Computed properties of Sc4Ga3Si5 (Cm)

Sc4Ga3Si5 was modelled from ScSi2 (Cmcm) by replacing 37.5% of the Si by Ga in an ordered pattern.

Structure relaxed by r2SCAN in a DFT program. Relaxed separately: PBEsol, the machine-learned potential PET-OMAD-S and r2SCAN+D3(BJ).

Computing times, on virtual CPUs of a shared AMD EPYC server
Method | k-points | One run
r2SCAN | 6×6×4 | 94 s on 1 CPU
PBEsol | 6×6×4 | 60 s on 1 CPU
r2SCAN+D3(BJ) | 6×6×4 | 60 s on 1 CPU
PET-OMAD-S | n/a | under 1 s on 1 CPU
One run is the wall time to compute the 12-atom cell from scratch, at fixed geometry with those k-points, plus any analysis of its bands, orbitals and charges, which differs between methods.

The density of states is a broadened average over interpolated bands, and can be 20% or more from the value at the Fermi level itself.

The crystal is monoclinic (Cm). Its primitive cell in extended XYZ format, in Å:
12
Lattice="-3.8903 0.0159 -3.7872 3.8903 -0.0159 -3.7872 -1.9168 -7.0517 0" pbc="T T T"
Ga 1.986 -0.883 -2.84
Ga -1.988 -0.869 -2.84
Ga -3.849 -3.506 -2.84
Si 0.026 -6.301 -4.767
Si -3.864 -6.285 -4.701
Si 0.106 -3.499 -2.84
Si -1.984 -3.451 -4.777
Si 1.906 -3.467 -4.692
Sc -1.967 -5.659 -6.628
Sc -1.866 -5.641 -2.84
Sc -0.004 -1.374 -4.67
Sc -0.004 -1.374 -1.011

Formation energy (eV/atom): r2SCAN gives −0.463, PBEsol gives −0.536, PET-OMAD-S gives −0.534, r2SCAN+D3(BJ) gives −0.502
Volume per atom (Å³): r2SCAN gives 17.34, PBEsol gives 16.72, PET-OMAD-S gives 16.78, r2SCAN+D3(BJ) gives 16.91
Bulk modulus (GPa): PBEsol gives 91, PET-OMAD-S gives 83
Density of states within 0.4 eV of E_F (states/eV per atom): r2SCAN gives 0.46, PBEsol gives 0.47, r2SCAN+D3(BJ) gives 0.44
Shear modulus (GPa): PBEsol gives 59, PET-OMAD-S gives 48
Debye temperature from elasticity (K): PBEsol gives 472, PET-OMAD-S gives 430

It has no band gap in r2SCAN.

At 0 K, r2SCAN finds no imaginary vibration at the zone centre.